Relaxed structures: CdZnW2O8

One point defect at a time was put into CdZnW2O8: O vacancy (site 2 of 4); Li interstitial. The perfect cell has 24 atoms. Its lattice was held, and the atoms relaxed.

A neutral O vacancy (site 2 of 4) in CdZnW2O8 (P2), 24-atom cell, relaxed in PBE (VASP):
23
Lattice="-4.8317 0 -5.0274 4.9874 0 -5.0723 -4.9095 -5.9723 0.0224" pbc="T T T"
O -3.707 -5.378 -9.107
O -0.895 -0.607 -8.507
W -4.769 -4.91 -7.545
Cd -2.797 -1.272 -7.123
O -3.561 -3.836 -6.753
O 1.101 -0.597 -6.647
O -5.881 -5.362 -6.017
O -0.859 -5.435 -6.049
O -1.105 -2.247 -5.728
Zn -2.325 -4.102 -5.103
W 0.129 -1.098 -5.082
Zn -7.319 -4.136 -4.962
W -4.93 -1.058 -4.966
O -3.64 -2.216 -4.423
O 1.347 -2.212 -4.384
O -3.733 -5.334 -4.1
O -0.833 -0.615 -3.48
O -1.147 -3.834 -3.359
O -6.056 -3.849 -3.344
W -4.854 -4.921 -2.574
Cd -2.412 -1.951 -2.584
O -3.616 -3.905 -1.703
O -1.167 -2.234 -0.753

A neutral Li interstitial in CdZnW2O8 (P2), 24-atom cell, spin-polarized, relaxed in PBE (VASP):
25
Lattice="-4.8317 0 -5.0274 4.9874 0 -5.0723 -4.9095 -5.9723 0.0224" pbc="T T T"
O -3.687 -5.206 -9.071
O -0.856 -0.41 -8.533
Li -2.338 -5.16 -7.564
W -4.924 -4.778 -7.559
Cd -2.338 -1.817 -7.564
O -3.568 -3.737 -6.816
O 1.1 -0.412 -6.612
O -0.989 -5.206 -6.056
O -5.913 -5.189 -5.978
O -1.124 -2.062 -5.715
Zn -2.391 -3.948 -5.069
Zn -7.272 -3.948 -4.986
W -4.832 -0.893 -5.027
W 0.078 -0.888 -5.05
O -3.617 -2.084 -4.4
O 1.279 -2.062 -4.384
O -3.751 -5.189 -4.077
O -0.944 -0.412 -3.488
O -1.242 -3.653 -3.365
O -6.096 -3.737 -3.239
W -4.74 -4.778 -2.496
Cd -2.416 -1.867 -2.514
O -3.59 -3.653 -1.663
O 1.011 -0.41 -1.566
O -1.214 -2.084 -0.627
